Relaxed structures: PdCo7Si2Ge2

One point defect at a time was put into PdCo7Si2Ge2: Co vacancy (site 2 of 7); Co vacancy (site 5 of 7); B interstitial. The perfect cell has 24 atoms. Its lattice was held, and the atoms relaxed.

PdCo7Si2Ge2 (Pm), spin-polarized, relaxed in r2SCAN:
{"group": "Pm", "cell": {"a": 5.068, "b": 3.788, "c": 7.135, "beta": 90.82}, "sites": [["Co", "1a", 0.3195, 0, 0.948], ["Co", "1a", 0.4684, 0, 0.2789], ["Co", "1a", 0.8211, 0, 0.5539], ["Co", "1a", 0.9659, 0, 0.22], ["Co", "1b", 0.1694, 0.5, 0.4299], ["Co", "1b", 0.5406, 0.5, 0.7075], ["Co", "1b", 0.661, 0.5, 0.0688], ["Ge", "1a", 0.3023, 0, 0.5946], ["Ge", "1a", 0.7684, 0, 0.8988], ["Pd", "1b", 0.0416, 0.5, 0.7907], ["Si", "1b", 0.2226, 0.5, 0.1224], ["Si", "1b", 0.7193, 0.5, 0.3864]]}

PdCo7Si2Ge2 (Pm), spin-polarized, relaxed in PBEsol:
{"group": "Pm", "cell": {"a": 5.014, "b": 3.753, "c": 7.122, "beta": 91.02}, "sites": [["Co", "1a", 0.3205, 0, 0.9462], ["Co", "1a", 0.4684, 0, 0.2801], ["Co", "1a", 0.8259, 0, 0.5564], ["Co", "1a", 0.9642, 0, 0.2178], ["Co", "1b", 0.1715, 0.5, 0.4271], ["Co", "1b", 0.5408, 0.5, 0.7098], ["Co", "1b", 0.6597, 0.5, 0.0728], ["Ge", "1a", 0.3087, 0, 0.5959], ["Ge", "1a", 0.7705, 0, 0.8991], ["Pd", "1b", 0.042, 0.5, 0.7862], ["Si", "1b", 0.2137, 0.5, 0.1183], ["Si", "1b", 0.7142, 0.5, 0.3904]]}

PdCo7Si2Ge2 (Pm), spin-polarized, relaxed in r2SCAN+rVV10:
{"group": "Pm", "cell": {"a": 5.041, "b": 3.781, "c": 7.119, "beta": 90.84}, "sites": [["Co", "1a", 0.319, 0, 0.9474], ["Co", "1a", 0.468, 0, 0.2783], ["Co", "1a", 0.8213, 0, 0.5544], ["Co", "1a", 0.9656, 0, 0.2204], ["Co", "1b", 0.1702, 0.5, 0.4298], ["Co", "1b", 0.5409, 0.5, 0.7085], ["Co", "1b", 0.6616, 0.5, 0.0689], ["Ge", "1a", 0.3038, 0, 0.5946], ["Ge", "1a", 0.7697, 0, 0.8993], ["Pd", "1b", 0.0418, 0.5, 0.7896], ["Si", "1b", 0.2205, 0.5, 0.1216], ["Si", "1b", 0.7176, 0.5, 0.3871]]}

A neutral Co vacancy (site 2 of 7) in PdCo7Si2Ge2 (Pm), 24-atom cell, spin-polarized, relaxed in r2SCAN:
23
Lattice="-5.0677 3.7878 0.0356 5.0677 3.7878 -0.0356 0.0516 -3.7878 -7.1351" pbc="T T T"
Co 3.455 0 -6.781
Co -1.545 0 -6.734
Ge -3.812 0 -6.418
Ge 1.165 0 -6.449
Pd -0.123 -1.957 -5.619
Pd -0.123 1.957 -5.619
Co 2.409 1.821 -5.046
Co -2.659 1.967 -5.011
Ge -1.472 0 -4.291
Ge -1.318 3.788 -4.163
Co 0.925 0 -3.948
Co -0.904 1.834 -3.053
Co 4.164 1.954 -3.088
Si 1.369 1.928 -2.774
Si -3.699 1.859 -2.738
Co -2.371 3.788 -1.97
Co 2.666 3.788 -2.025
Co 0.173 0 -1.559
Co 0.175 3.788 -1.631
Si -1.105 1.9 -0.855
Si -1.105 5.676 -0.855
Co 1.722 1.908 -0.508
Co 1.722 5.668 -0.508

A neutral Co vacancy (site 2 of 7) in PdCo7Si2Ge2 (Pm), 24-atom cell, spin-polarized, relaxed in PBEsol:
23
Lattice="-5.014 3.7529 0.0445 5.014 3.7529 -0.0445 0.0636 -3.7529 -7.1213" pbc="T T T"
Co 3.493 0 -6.766
Co -1.558 0 -6.708
Ge -3.801 0 -6.372
Ge 1.213 0 -6.418
Pd -0.12 -1.905 -5.559
Pd -0.12 1.905 -5.559
Co 2.382 1.85 -5.065
Co -2.632 1.903 -5.021
Ge -1.521 0 -4.245
Ge -1.418 3.753 -4.187
Co 0.921 0 -3.968
Co 4.128 1.914 -3.063
Co -0.886 1.839 -3.019
Si 1.409 1.953 -2.852
Si -3.605 1.8 -2.807
Co -2.347 3.753 -1.972
Co 2.66 3.753 -2.015
Co 0.185 0 -1.568
Co 0.199 3.753 -1.598
Si -1.057 1.885 -0.813
Si -1.057 5.621 -0.813
Co 1.695 1.882 -0.548
Co 1.695 5.624 -0.548

A neutral Co vacancy (site 5 of 7) in PdCo7Si2Ge2 (Pm), 24-atom cell, spin-polarized, relaxed in r2SCAN:
23
Lattice="-5.0677 3.7878 0.0356 5.0677 3.7878 -0.0356 0.0516 -3.7878 -7.1351" pbc="T T T"
Co -1.593 0 -6.757
Co 3.531 0 -6.835
Ge -3.889 0 -6.388
Ge 1.277 0 -6.429
Pd -0.178 -1.857 -5.656
Pd -0.178 1.857 -5.656
Co -2.709 1.808 -4.982
Co 2.358 1.979 -5.018
Ge -1.557 3.788 -4.316
Ge -1.518 0 -4.046
Co 0.93 0 -3.964
Co 0.916 3.788 -3.929
Co 4.264 1.827 -3.129
Co -0.803 1.96 -3.093
Si -3.602 1.883 -2.704
Si 1.466 1.904 -2.74
Co -2.339 3.788 -1.985
Co 0.185 0 -1.617
Co 0.216 3.788 -1.561
Si -1.147 1.878 -0.9
Si -1.147 5.698 -0.9
Co 1.712 1.868 -0.5
Co 1.712 5.708 -0.5

A neutral Co vacancy (site 5 of 7) in PdCo7Si2Ge2 (Pm), 24-atom cell, spin-polarized, relaxed in PBEsol:
23
Lattice="-5.014 3.7529 0.0445 5.014 3.7529 -0.0445 0.0636 -3.7529 -7.1213" pbc="T T T"
Co 3.492 0 -6.779
Co -1.558 0 -6.725
Ge 1.231 0 -6.45
Ge -3.835 0 -6.368
Pd -0.163 -1.838 -5.602
Pd -0.163 1.838 -5.602
Co -2.669 1.823 -4.997
Co 2.345 1.93 -5.041
Ge -1.556 3.753 -4.294
Ge -1.554 0 -4.041
Co 0.904 0 -3.952
Co 0.873 3.753 -3.978
Co 4.217 1.818 -3.112
Co -0.797 1.934 -3.067
Si 1.484 1.912 -2.774
Si -3.53 1.841 -2.729
Co -2.317 3.753 -1.976
Co 0.186 0 -1.588
Co 0.208 3.753 -1.579
Si -1.074 1.859 -0.861
Si -1.074 5.647 -0.861
Co 1.714 1.848 -0.531
Co 1.714 5.658 -0.531

A neutral B interstitial in PdCo7Si2Ge2 (Pm), 24-atom cell, spin-polarized, relaxed in r2SCAN:
25
Lattice="-5.0677 3.7878 0.0356 5.0677 3.7878 -0.0356 0.0516 -3.7878 -7.1351" pbc="T T T"
Co 3.48 0 -6.905
Co -1.647 0 -6.776
Ge -3.936 0 -6.482
Ge 1.206 0 -6.394
Pd -0.233 -1.903 -5.682
Pd -0.233 1.903 -5.682
Co -2.784 1.777 -5.097
Co 2.284 2.011 -5.133
Ge 3.231 0 -4.611
Ge -1.482 0 -4.302
Co 0.887 0 -4.008
Co 0.963 3.788 -3.988
Co -0.858 1.915 -3.088
Co 4.209 1.873 -3.123
B -0.657 3.788 -2.991
Si -3.614 1.908 -2.774
Si 1.454 1.88 -2.809
Co 2.719 3.788 -2.091
Co -2.382 3.788 -2.026
Co 0.169 0 -1.633
Co 0.246 3.788 -1.422
Si -1.137 1.887 -0.88
Si -1.137 5.688 -0.88
Co 1.702 1.906 -0.559
Co 1.702 5.67 -0.559

A neutral B interstitial in PdCo7Si2Ge2 (Pm), 24-atom cell, spin-polarized, relaxed in PBEsol:
25
Lattice="-5.014 3.7529 0.0445 5.014 3.7529 -0.0445 0.0636 -3.7529 -7.1213" pbc="T T T"
Co 3.431 0 -6.909
Co -1.63 0 -6.756
Ge -3.891 0 -6.459
Ge 1.197 0 -6.364
Pd -0.229 -1.884 -5.658
Pd -0.229 1.884 -5.658
Co -2.753 1.784 -5.081
Co 2.261 1.969 -5.126
Ge 3.25 0 -4.616
Ge -1.496 0 -4.312
Co 0.867 0 -4.001
Co 0.889 3.753 -4.023
Co -0.857 1.871 -3.073
Co 4.157 1.882 -3.118
B -0.665 3.753 -2.926
Si -3.554 1.881 -2.791
Si 1.46 1.872 -2.836
Co 2.684 3.753 -2.116
Co -2.359 3.753 -2.007
Co 0.174 0 -1.611
Co 0.289 3.753 -1.402
Si -1.076 1.874 -0.86
Si -1.076 5.632 -0.86
Co 1.711 1.879 -0.584
Co 1.711 5.627 -0.584

A neutral B interstitial in PdCo7Si2Ge2 (Pm), 24-atom cell, spin-polarized, relaxed in r2SCAN+rVV10:
25
Lattice="-5.0408 3.7811 0.0365 5.0408 3.7811 -0.0365 0.0527 -3.7811 -7.1187" pbc="T T T"
Co 3.466 0 -6.889
Co -1.634 0 -6.757
Ge -3.919 0 -6.469
Ge 1.197 0 -6.377
Pd -0.232 -1.899 -5.663
Pd -0.232 1.899 -5.663
Co -2.769 1.778 -5.092
Co 2.272 2.003 -5.128
Ge 3.219 0 -4.602
Ge -1.483 0 -4.291
Co 0.88 0 -3.999
Co 0.955 3.781 -3.988
Co -0.86 1.91 -3.082
Co 4.18 1.871 -3.119
B -0.655 3.781 -2.979
Si -3.587 1.903 -2.772
Si 1.454 1.878 -2.809
Co 2.704 3.781 -2.084
Co -2.37 3.781 -2.014
Co 0.169 0 -1.633
Co 0.251 3.781 -1.418
Si -1.12 1.884 -0.875
Si -1.12 5.678 -0.875
Co 1.692 1.902 -0.558
Co 1.692 5.66 -0.558
